Relaxed structures: Zn2GaAl

Superlattices of Zn2GaAl and Zn2GaMg were built with (001) interfaces. Each has n planes of Al and then n of Mg, and n was varied. Indices refer to the conventional cell of the ordered crystal (C2/m). Each stands free: its atoms and lattice relaxed, so the two kinds of layer share one in-plane lattice. The two pure crystals are given unstrained, in the same structure.

Zn2GaAl (C2/m), relaxed in r2SCAN:
{"group": "C2/m", "cell": {"a": 9.307, "b": 2.807, "c": 4.808, "beta": 99.73}, "sites": [["Al", "2d", 0, 0.5, 0.5], ["Ga", "2a", 0, 0, 0], ["Zn", "4i", 0.2471, 0, 0.7449]]}

Zn2GaAl (C2/m), relaxed in PBEsol:
{"group": "C2/m", "cell": {"a": 9.283, "b": 2.804, "c": 4.806, "beta": 99.78}, "sites": [["Al", "2d", 0, 0.5, 0.5], ["Ga", "2a", 0, 0, 0], ["Zn", "4i", 0.2475, 0, 0.7459]]}

Zn2GaAl (C2/m), relaxed in HSE06:
{"group": "C2/m", "cell": {"a": 9.653, "b": 2.768, "c": 4.932, "beta": 100.87}, "sites": [["Al", "2d", 0, 0.5, 0.5], ["Ga", "2a", 0, 0, 0], ["Zn", "4i", 0.2467, 0, 0.7463]]}

Zn4Ga2MgAl (C2/m), 1 + 1 superlattice, relaxed in PBEsol:
{"group": "C2/m", "cell": {"a": 9.346, "b": 2.893, "c": 9.495, "beta": 98.05}, "sites": [["Al", "2b", 0, 0.5, 0], ["Ga", "4i", 0.0047, 0, 0.2462], ["Mg", "2d", 0, 0.5, 0.5], ["Zn", "4i", 0.2479, 0, 0.629], ["Zn", "4i", 0.25, 0, 0.1208]]}

Zn4Ga2MgAl (C2/m), 1 + 1 superlattice, relaxed in HSE06:
{"group": "C2/m", "cell": {"a": 9.611, "b": 2.92, "c": 9.617, "beta": 97.85}, "sites": [["Al", "2b", 0, 0.5, 0], ["Ga", "4i", 0.0038, 0, 0.2449], ["Mg", "2d", 0, 0.5, 0.5], ["Zn", "4i", 0.2476, 0, 0.6294], ["Zn", "4i", 0.2487, 0, 0.1197]]}

Zn4Ga2MgAl (C2/m), 2 + 2 superlattice, relaxed in r2SCAN (doubtful: the k-mesh, or the interpolation on it, may be too coarse):
{"group": "C2/m", "cell": {"a": 9.073, "b": 2.976, "c": 19.206, "beta": 98.17}, "sites": [["Al", "4i", 0.0076, 0.5, 0.6233], ["Ga", "2a", 0, 0, 0], ["Ga", "2c", 0, 0, 0.5], ["Ga", "4i", 0.0121, 0, 0.7456], ["Mg", "4i", 0.0083, 0.5, 0.8727], ["Zn", "4i", 0.2412, 0, 0.1947], ["Zn", "4i", 0.2435, 0.5, 0.3199], ["Zn", "4i", 0.2435, 0, 0.438], ["Zn", "4i", 0.2439, 0.5, 0.0634]]}

Zn4Ga2MgAl (C2/m), 2 + 2 superlattice, relaxed in PBEsol (doubtful: the k-mesh, or the interpolation on it, may be too coarse):
{"group": "C2/m", "cell": {"a": 9.03, "b": 2.967, "c": 19.255, "beta": 98.66}, "sites": [["Al", "4i", 0.0071, 0.5, 0.6233], ["Ga", "2a", 0, 0, 0], ["Ga", "2c", 0, 0, 0.5], ["Ga", "4i", 0.0109, 0, 0.7457], ["Mg", "4i", 0.0077, 0.5, 0.8727], ["Zn", "4i", 0.2422, 0, 0.1947], ["Zn", "4i", 0.2436, 0.5, 0.3194], ["Zn", "4i", 0.244, 0.5, 0.0629], ["Zn", "4i", 0.2442, 0, 0.438]]}

Zn2GaMg (C2/m), relaxed in PBEsol:
{"group": "C2/m", "cell": {"a": 9.145, "b": 2.976, "c": 4.885, "beta": 99.02}, "sites": [["Ga", "2a", 0, 0, 0], ["Mg", "2d", 0, 0.5, 0.5], ["Zn", "4i", 0.249, 0.5, 0.2456]]}

Zn2GaMg (C2/m), relaxed in HSE06:
{"group": "C2/m", "cell": {"a": 9.377, "b": 2.967, "c": 5.026, "beta": 99.76}, "sites": [["Ga", "2a", 0, 0, 0], ["Mg", "2d", 0, 0.5, 0.5], ["Zn", "4i", 0.2483, 0.5, 0.2474]]}
